Relaxed structures: TiIrPdCu

Films of TiIrPdCu with (110) faces were cut to different thicknesses. Each has the bulk's composition, and bare surfaces. The in-plane lattice was held at the bulk's, and all atoms relaxed.

The (110) surface of TiIrPdCu (F-43m), 4.3 Å film, relaxed in r2SCAN:
8
Lattice="6.067 0 0 0 4.29 0 0 0 15.1334" pbc="T T F"
Pd 1.469 0 6.441
Cu 5.985 2.145 6.419
Ti 3.142 2.145 6.556
Ir 4.572 0 6.706
Ir 1.538 2.145 8.427
Ti 0.108 0 8.577
Cu 2.951 0 8.714
Pd 4.502 2.145 8.693

The (110) surface of TiIrPdCu (F-43m), 4.3 Å film, relaxed in PBEsol:
8
Lattice="6.0345 0 0 0 4.2671 0 0 0 15.1334" pbc="T T F"
Cu 5.945 2.134 6.395
Pd 1.447 0 6.478
Ti 3.138 2.134 6.509
Ir 4.557 0 6.741
Ir 1.54 2.134 8.392
Ti 0.12 0 8.625
Cu 2.927 0 8.738
Pd 4.464 2.134 8.655

The (110) surface of TiIrPdCu (F-43m), 6.4 Å film, relaxed in r2SCAN:
12
Lattice="6.067 0 0 0 4.29 0 0 0 17.2668" pbc="T T F"
Cu 6.034 2.145 6.331
Pd 1.464 0 6.515
Ir 4.595 0 6.593
Ti 3.079 2.145 6.608
Ti 0.016 0 8.633
Cu 3.017 0 8.633
Ir 1.467 2.145 8.633
Pd 4.59 2.145 8.633
Ir 4.595 0 10.674
Ti 3.079 2.145 10.658
Pd 1.464 0 10.752
Cu 6.034 2.145 10.936

The (110) surface of TiIrPdCu (F-43m), 6.4 Å film, relaxed in PBEsol:
12
Lattice="6.0345 0 0 0 4.2671 0 0 0 17.2668" pbc="T T F"
Cu 6.002 2.134 6.346
Pd 1.455 0 6.534
Ir 4.575 0 6.607
Ti 3.062 2.134 6.605
Ti 0.019 0 8.633
Cu 2.999 0 8.633
Ir 1.463 2.134 8.633
Pd 4.555 2.134 8.633
Pd 1.455 0 10.733
Ir 4.575 0 10.66
Ti 3.062 2.134 10.661
Cu 6.002 2.134 10.921

The (110) surface of TiIrPdCu (F-43m), 8.5 Å film, relaxed in r2SCAN:
16
Lattice="6.067 0 0 0 4.29 0 0 0 19.4002" pbc="T T F"
Cu 6.023 2.145 6.287
Pd 1.443 0 6.541
Ti 3.102 2.145 6.528
Ir 4.638 0 6.613
Ir 1.485 2.145 8.518
Cu 3.033 0 8.628
Pd 4.565 2.145 8.616
Ti 6.046 0 8.699
Ti 3.012 2.145 10.701
Pd 1.532 0 10.784
Cu 6.066 2.145 10.773
Ir 4.519 0 10.882
Ir 1.604 2.145 12.787
Ti 0.069 0 12.872
Pd 4.477 2.145 12.859
Cu 2.989 0 13.113

The (110) surface of TiIrPdCu (F-43m), 8.5 Å film, relaxed in PBEsol:
16
Lattice="6.0345 0 0 0 4.2671 0 0 0 19.4002" pbc="T T F"
Cu 5.988 2.134 6.271
Ti 3.09 2.134 6.5
Pd 1.425 0 6.584
Ir 4.621 0 6.648
Ir 1.476 2.134 8.493
Pd 4.541 2.134 8.585
Cu 3.015 0 8.664
Ti 6.015 0 8.752
Ti 2.998 2.134 10.649
Cu 6.033 2.134 10.737
Pd 1.524 0 10.815
Ir 4.493 0 10.908
Ir 1.604 2.134 12.752
Pd 4.442 2.134 12.816
Ti 0.073 0 12.9
Cu 2.971 0 13.129

The (110) surface of TiIrPdCu (F-43m), 10.7 Å film, relaxed in r2SCAN:
20
Lattice="6.067 0 0 0 4.29 0 0 0 21.5336" pbc="T T F"
Cu 6.036 2.145 6.335
Pd 1.464 0 6.491
Ir 4.625 0 6.575
Ti 3.101 2.145 6.573
Cu 3.019 0 8.586
Ti 6.063 0 8.624
Ir 1.482 2.145 8.567
Pd 4.549 2.145 8.652
Pd 1.528 0 10.767
Ir 4.538 0 10.767
Cu 0.02 2.145 10.767
Ti 3.007 2.145 10.767
Cu 3.019 0 12.947
Ti 6.063 0 12.909
Pd 4.549 2.145 12.881
Ir 1.482 2.145 12.966
Pd 1.464 0 15.042
Ir 4.625 0 14.959
Ti 3.101 2.145 14.96
Cu 6.036 2.145 15.198

The (110) surface of TiIrPdCu (F-43m), 10.7 Å film, relaxed in PBEsol:
20
Lattice="6.0345 0 0 0 4.2671 0 0 0 21.5336" pbc="T T F"
Cu 6.002 2.134 6.352
Pd 1.45 0 6.528
Ir 4.606 0 6.603
Ti 3.085 2.134 6.578
Cu 3.003 0 8.6
Ti 6.032 0 8.649
Ir 1.477 2.134 8.573
Pd 4.522 2.134 8.658
Pd 1.523 0 10.767
Ir 4.51 0 10.767
Cu 0.021 2.134 10.767
Ti 2.989 2.134 10.767
Cu 3.003 0 12.933
Ti 6.032 0 12.884
Pd 4.522 2.134 12.876
Ir 1.477 2.134 12.96
Ir 4.606 0 14.93
Pd 1.45 0 15.005
Ti 3.085 2.134 14.955
Cu 6.002 2.134 15.182
